Relaxed structures from a DFT study of interstitial Na in MoSe2 (P63/mmc)

They can include metastable forms and reference structures, such as a clean host or a free molecule. Learned potentials proposed many of the starting structures, and made any amorphous part.

A periodic cell (Mo18NaSe36, charge +1), relaxed in r2SCAN+rVV10:
55
Lattice="9.916 0 0 4.958 8.5875 0 0 0 13.0926" pbc="T T T"
Na 0.004 0.003 0.047
Se 1.709 0.993 1.819
Se 4.96 0.968 1.768
Se 8.211 0.988 1.82
Se 3.314 3.819 1.768
Se 6.605 3.818 1.764
Se 9.917 3.822 1.755
Se 4.956 6.622 1.82
Se 8.264 6.685 1.755
Se 11.569 6.684 1.757
Mo 3.325 1.923 3.445
Mo 6.587 1.925 3.444
Mo 9.914 1.92 3.433
Mo 4.958 4.746 3.444
Mo 8.258 4.77 3.414
Mo 11.566 4.771 3.416
Mo 6.618 7.63 3.433
Mo 9.913 7.635 3.416
Mo 13.207 7.628 3.436
Se 4.96 0.948 5.096
Se 1.658 0.961 5.086
Se 8.261 0.961 5.087
Se 3.298 3.827 5.096
Se 6.621 3.826 5.096
Se 9.915 3.826 5.075
Se 4.96 6.679 5.087
Se 8.268 6.679 5.074
Se 11.56 6.678 5.077
Se 3.313 1.913 8.11
Se 6.604 1.912 8.111
Se 9.915 1.913 8.099
Se 4.958 4.765 8.111
Se 8.254 4.766 8.091
Se 11.576 4.765 8.091
Se 6.614 7.631 8.1
Se 9.915 7.643 8.092
Se 13.215 7.63 8.1
Mo 9.916 3.845 9.743
Mo 8.287 6.667 9.743
Mo 11.549 6.668 9.743
Mo 1.667 0.964 9.751
Mo 4.962 0.957 9.771
Mo 8.256 0.962 9.752
Mo 3.308 3.821 9.771
Mo 6.615 3.821 9.771
Mo 4.96 6.672 9.753
Se 3.305 1.907 11.43
Se 6.611 1.907 11.431
Se 9.915 1.969 11.365
Se 4.957 4.771 11.431
Se 8.269 4.773 11.423
Se 11.56 4.772 11.42
Se 6.663 7.602 11.366
Se 9.914 7.624 11.42
Se 13.166 7.601 11.366

A periodic cell (Mo38NaSe76, charge +1), relaxed in r2SCAN+rVV10:
115
Lattice="-11.5687 -8.5875 0 -13.2214 5.725 0 -6.6107 0 -13.0926" pbc="T T T"
Se -24.798 -4.765 -11.438
Se -21.495 -4.765 -11.429
Se -18.179 -4.778 -11.424
Se -14.861 -4.764 -11.43
Se -26.434 -1.9 -11.429
Se -23.137 -1.907 -11.443
Se -19.832 -1.916 -11.438
Se -16.525 -1.917 -11.444
Se -13.215 -1.9 -11.444
Se -9.909 -1.902 -11.425
Se -21.484 0.944 -11.429
Se -18.182 0.941 -11.43
Se -24.782 0.961 -11.438
Se -14.884 0.958 -11.444
Se -11.579 0.965 -11.431
Se -16.535 3.821 -11.424
Se -16.469 -7.599 -11.346
Se -8.32 0.989 -11.347
Se -19.832 3.75 -11.346
Mo -26.445 -3.812 -9.771
Mo -23.142 -3.809 -9.777
Mo -19.833 -3.818 -9.771
Mo -16.521 -3.817 -9.773
Mo -13.215 -3.805 -9.779
Mo -24.782 -0.95 -9.777
Mo -21.487 -0.96 -9.777
Mo -18.174 -0.963 -9.779
Mo -14.874 -0.952 -9.786
Mo -11.569 -0.946 -9.774
Mo -23.134 1.911 -9.771
Mo -16.532 1.906 -9.773
Mo -13.233 1.911 -9.78
Mo -18.179 -6.664 -9.732
Mo -14.837 -6.655 -9.741
Mo -8.275 -0.959 -9.733
Mo -19.832 1.865 -9.741
Mo -9.953 1.932 -9.742
Mo -18.169 4.764 -9.732
Se -16.509 -7.622 -8.085
Se -18.176 -4.755 -8.1
Se -11.566 -4.764 -8.118
Se -21.496 -4.748 -8.101
Se -14.86 -4.745 -8.102
Se -26.418 -1.907 -8.101
Se -23.137 -1.907 -8.117
Se -19.83 -1.91 -8.118
Se -16.519 -1.909 -8.12
Se -13.224 -1.899 -8.121
Se -9.93 -1.911 -8.1
Se -21.498 0.934 -8.101
Se -18.167 0.93 -8.102
Se -14.879 0.95 -8.121
Se -11.596 0.957 -8.103
Se -8.28 0.966 -8.085
Se -19.833 3.797 -8.084
Se -16.516 3.808 -8.1
Se -13.225 3.818 -8.119
Se -18.176 -6.68 -4.974
Se -14.885 -6.67 -4.993
Se -11.568 -6.659 -5.009
Se -23.121 -3.828 -5.009
Se -19.804 -3.819 -4.99
Se -16.522 -3.812 -4.971
Se -13.234 -3.793 -4.991
Se -9.903 -3.797 -4.992
Se -21.471 -0.952 -4.992
Se -18.177 -0.964 -4.972
Se -14.882 -0.954 -4.973
Se -11.571 -0.953 -4.974
Se -8.264 -0.956 -4.976
Se -4.983 -0.956 -4.991
Se -19.835 1.902 -4.974
Se -16.541 1.883 -4.99
Se -13.225 1.892 -4.993
Se -9.905 1.886 -4.992
Se -14.891 4.76 -5.008
Mo -13.232 -7.627 -3.36
Mo -21.448 -4.794 -3.352
Mo -11.568 -4.728 -3.351
Mo -23.126 -1.903 -3.36
Mo -16.564 3.793 -3.35
Mo -13.222 3.801 -3.36
Mo -18.168 -4.774 -3.313
Mo -14.869 -4.769 -3.32
Mo -8.267 -4.773 -3.321
Mo -19.831 -1.916 -3.319
Mo -16.527 -1.91 -3.306
Mo -13.227 -1.9 -3.314
Mo -9.914 -1.902 -3.316
Mo -6.619 -1.912 -3.316
Mo -18.186 0.943 -3.314
Mo -8.259 0.947 -3.316
Mo -4.956 0.95 -3.322
Mo -14.879 0.954 -3.32
Mo -11.568 0.956 -3.322
Se -14.866 -6.684 -1.669
Se -11.568 -6.613 -1.746
Se -23.08 -3.852 -1.747
Se -19.822 -3.827 -1.662
Se -13.219 -3.804 -1.662
Se -9.917 -3.806 -1.663
Se -6.619 -3.823 -1.654
Se -21.492 -0.961 -1.668
Se -4.967 -0.963 -1.664
Se -11.569 -0.946 -1.655
Se -16.539 1.902 -1.662
Se -13.222 1.916 -1.668
Se -9.906 1.903 -1.664
Se -6.602 1.902 -1.654
Se -14.931 4.737 -1.746
Se -16.517 -3.821 -1.649
Se -18.186 -0.962 -1.649
Se -8.264 -0.955 -1.65
Se -14.876 -0.946 -1.649
Na -13.217 5.725 0.001

A periodic cell (Mo18NaSe36, charge +1), relaxed in HSE06:
55
Lattice="9.916 0 0 4.958 8.5875 0 0 0 13.0926" pbc="T T T"
Na 0.004 0.003 0.047
Se 1.708 0.992 1.841
Se 4.959 0.967 1.789
Se 8.209 0.987 1.841
Se 3.313 3.818 1.79
Se 6.603 3.817 1.785
Se 9.916 3.821 1.777
Se 4.955 6.621 1.842
Se 8.262 6.684 1.776
Se 11.568 6.683 1.778
Mo 3.325 1.923 3.445
Mo 6.587 1.925 3.444
Mo 9.914 1.92 3.433
Mo 4.958 4.747 3.444
Mo 8.258 4.77 3.414
Mo 11.566 4.771 3.416
Mo 6.618 7.631 3.433
Mo 9.913 7.635 3.416
Mo 13.207 7.628 3.436
Se 4.959 0.947 5.074
Se 1.657 0.96 5.064
Se 8.26 0.96 5.065
Se 3.297 3.826 5.075
Se 6.62 3.825 5.075
Se 9.914 3.825 5.053
Se 4.958 6.678 5.065
Se 8.266 6.678 5.053
Se 11.559 6.677 5.056
Se 3.315 1.914 8.131
Se 6.606 1.913 8.132
Se 9.917 1.914 8.121
Se 4.959 4.766 8.133
Se 8.255 4.767 8.112
Se 11.577 4.766 8.113
Se 6.615 7.632 8.121
Se 9.916 7.644 8.113
Se 13.217 7.631 8.122
Mo 9.916 3.845 9.743
Mo 8.287 6.667 9.743
Mo 11.548 6.668 9.743
Mo 1.667 0.964 9.751
Mo 4.962 0.957 9.771
Mo 8.256 0.962 9.752
Mo 3.308 3.821 9.771
Mo 6.615 3.821 9.771
Mo 4.96 6.671 9.753
Se 9.916 1.97 11.344
Se 6.664 7.603 11.344
Se 13.168 7.602 11.345
Se 3.306 1.909 11.409
Se 6.612 1.908 11.41
Se 4.959 4.772 11.41
Se 8.27 4.774 11.401
Se 11.561 4.774 11.399
Se 9.915 7.625 11.398

A periodic cell (Mo18NaSe36, net moment 1 μB), relaxed in HSE06:
55
Lattice="9.916 0 0 4.958 8.5875 0 0 0 13.0926" pbc="T T T"
Na 0.002 0.002 0.048
Se 1.706 0.987 1.849
Se 4.96 0.967 1.801
Se 8.213 0.986 1.846
Se 3.312 3.82 1.793
Se 6.606 3.819 1.789
Se 9.915 3.821 1.784
Se 4.955 6.623 1.847
Se 8.259 6.68 1.787
Se 11.565 6.681 1.789
Mo 9.914 1.928 3.442
Mo 8.258 4.768 3.425
Mo 11.566 4.767 3.426
Mo 6.613 7.625 3.442
Mo 9.905 7.63 3.426
Mo 13.2 7.623 3.444
Mo 3.327 1.935 3.452
Mo 6.59 1.937 3.452
Mo 4.96 4.739 3.451
Se 4.962 0.948 5.083
Se 1.66 0.96 5.074
Se 8.261 0.961 5.075
Se 3.299 3.829 5.088
Se 6.624 3.828 5.09
Se 9.916 3.827 5.067
Se 4.959 6.675 5.076
Se 8.266 6.676 5.066
Se 11.56 6.676 5.066
Se 3.314 1.915 8.121
Se 6.607 1.915 8.12
Se 9.915 1.917 8.111
Se 4.958 4.764 8.12
Se 8.25 4.764 8.097
Se 11.575 4.763 8.098
Se 6.613 7.631 8.111
Se 9.913 7.644 8.103
Se 13.214 7.631 8.113
Mo 1.674 0.968 9.743
Mo 8.26 0.967 9.744
Mo 9.914 3.852 9.736
Mo 4.96 6.664 9.744
Mo 8.284 6.656 9.735
Mo 11.547 6.657 9.735
Mo 4.969 0.962 9.761
Mo 3.308 3.825 9.761
Mo 6.616 3.823 9.761
Se 9.918 1.968 11.34
Se 6.661 7.605 11.34
Se 13.169 7.605 11.338
Se 3.308 1.911 11.398
Se 6.615 1.911 11.399
Se 4.959 4.771 11.402
Se 8.268 4.773 11.397
Se 11.562 4.772 11.393
Se 9.914 7.625 11.386

A periodic cell (Mo18NaSe36, charge +1), relaxed in DD-RSH-CAM:
55
Lattice="9.916 0 0 4.958 8.5875 0 0 0 13.0926" pbc="T T T"
Na 0.004 0.003 0.047
Se 1.708 0.992 1.84
Se 4.959 0.967 1.788
Se 8.21 0.987 1.841
Se 3.313 3.818 1.789
Se 6.604 3.817 1.784
Se 9.916 3.821 1.776
Se 4.955 6.622 1.841
Se 8.262 6.684 1.776
Se 11.568 6.683 1.778
Mo 3.325 1.923 3.445
Mo 6.587 1.925 3.444
Mo 9.914 1.92 3.433
Mo 4.958 4.746 3.444
Mo 8.258 4.77 3.414
Mo 11.566 4.771 3.416
Mo 6.618 7.63 3.433
Mo 9.913 7.635 3.416
Mo 13.207 7.628 3.436
Se 4.959 0.947 5.075
Se 1.657 0.96 5.065
Se 8.26 0.96 5.066
Se 3.297 3.826 5.075
Se 6.62 3.825 5.075
Se 9.914 3.825 5.054
Se 4.958 6.679 5.066
Se 8.267 6.678 5.054
Se 11.559 6.677 5.057
Se 3.314 1.914 8.131
Se 6.605 1.913 8.132
Se 9.916 1.914 8.12
Se 4.959 4.766 8.132
Se 8.255 4.766 8.111
Se 11.577 4.766 8.112
Se 6.615 7.632 8.12
Se 9.916 7.644 8.113
Se 13.216 7.631 8.121
Mo 9.916 3.845 9.743
Mo 8.287 6.667 9.743
Mo 11.549 6.668 9.743
Mo 1.667 0.964 9.751
Mo 4.962 0.957 9.771
Mo 8.256 0.962 9.752
Mo 3.308 3.821 9.771
Mo 6.615 3.821 9.771
Mo 4.96 6.671 9.753
Se 9.916 1.97 11.345
Se 6.664 7.603 11.345
Se 13.168 7.602 11.346
Se 3.306 1.908 11.41
Se 6.612 1.908 11.41
Se 4.958 4.771 11.41
Se 8.27 4.774 11.402
Se 11.561 4.773 11.399
Se 9.915 7.625 11.399

A periodic cell (Mo18NaSe36, net moment 1 μB), relaxed in DD-RSH-CAM:
55
Lattice="9.916 0 0 4.958 8.5875 0 0 0 13.0926" pbc="T T T"
Na 0.002 0.002 0.048
Se 1.706 0.988 1.848
Se 4.96 0.967 1.799
Se 8.213 0.986 1.846
Se 3.312 3.82 1.792
Se 6.606 3.819 1.788
Se 9.915 3.821 1.783
Se 4.956 6.623 1.847
Se 8.259 6.681 1.786
Se 11.565 6.681 1.788
Mo 9.914 1.928 3.442
Mo 8.258 4.768 3.424
Mo 11.566 4.766 3.425
Mo 6.614 7.625 3.442
Mo 9.905 7.63 3.425
Mo 13.2 7.623 3.443
Mo 3.327 1.935 3.452
Mo 6.589 1.936 3.451
Mo 4.96 4.739 3.45
Se 4.962 0.948 5.084
Se 1.66 0.961 5.074
Se 8.261 0.961 5.076
Se 3.299 3.83 5.089
Se 6.625 3.828 5.09
Se 9.916 3.828 5.067
Se 4.959 6.675 5.076
Se 8.267 6.676 5.067
Se 11.56 6.677 5.066
Se 3.314 1.915 8.12
Se 6.607 1.915 8.119
Se 9.915 1.917 8.11
Se 4.958 4.764 8.119
Se 8.25 4.764 8.097
Se 11.575 4.762 8.098
Se 6.613 7.631 8.111
Se 9.912 7.644 8.103
Se 13.213 7.631 8.112
Mo 1.674 0.968 9.743
Mo 8.26 0.967 9.744
Mo 9.914 3.852 9.736
Mo 4.96 6.664 9.744
Mo 8.285 6.656 9.735
Mo 11.547 6.657 9.735
Mo 4.969 0.962 9.762
Mo 3.308 3.825 9.761
Mo 6.616 3.823 9.762
Se 9.918 1.968 11.34
Se 6.66 7.605 11.341
Se 13.169 7.605 11.339
Se 3.308 1.911 11.399
Se 6.615 1.911 11.401
Se 4.959 4.771 11.404
Se 8.268 4.773 11.399
Se 11.562 4.771 11.395
Se 9.914 7.625 11.387
